Crystal record: TlInCl2F4 (C2/m)

TlInCl2F4 was built from TlGaF6 (R-3) by replacing 33.3% of the F by Cl in an ordered pattern, then replacing Ga by In.

The geometry is from r2SCAN (our DFT code, 500 eV cutoff) under symmetry constraints. Single-point runs followed with the hybrid HSE06 (VASP). Values from PBEsol (our DFT code) follow a separate relaxation.

Computing times, on virtual CPUs of a shared AMD EPYC server
Method | k-points | One run
r2SCAN (our DFT code) | 6×6×6 | 54 s on 1 CPU
PBEsol (our DFT code) | 6×6×6 | 36 s on 1 CPU
r2SCAN+D3(BJ)-ATM (our DFT code) | 6×6×6 | 30 s on 1 CPU
TASK (VASP) | 6×6×6 | not given
HSE06 (VASP) | 3×3×3 | not given
CAM-B3LYP (our DFT code) | 3×3×3 | 39 s on 1 CPU
One run is the wall time to compute the 8-atom cell from scratch, at fixed geometry with those k-points, plus any analysis of its bands, orbitals and charges, which differs between methods.

Spin-orbit coupling is left out of the properties listed below, though the crystal holds Tl.

The crystal is monoclinic (C2/m). Its primitive cell in POSCAR format:
TlInCl2F4
1.0
2.7264 1.3857 5.1469
-3.2397 1.8682 5.2795
0.169 -3.0784 5.1573
F Cl In Tl
4 2 1 1
Direct
0.8214 0.1928 0.3268
0.1786 0.8072 0.6732
0.1786 0.341 0.6732
0.8214 0.659 0.3268
0.4915 0.7556 0.9973
0.5085 0.2444 0.0027
0.5 0.5 0.5
0 0 0

At 0 K, r2SCAN finds no imaginary vibration at the zone centre.

Property | Method and value
Band gap (eV) | r2SCAN gives 1.60, HSE06 gives 2.53, PBEsol gives 1.11
Formation energy (eV/atom) | r2SCAN gives −1.933, PBEsol gives −1.708
Volume per atom (Å³) | r2SCAN gives 18.08, PBEsol gives 18.31
Mean static permittivity | r2SCAN gives 9.1
Bulk modulus (GPa) | PBEsol gives 22

In r2SCAN the gap is indirect; the valence edge is mainly Cl p; the conduction edge is mainly Tl s and Cl p. CAM-B3LYP typically makes a semiconductor's gap 2.5 eV too wide. The hybrid CAM-B3LYP in our DFT code disagrees on the band gap, giving 5.40 eV. TASK in the program GPAW has no result, as it didn't converge within the allowed steps.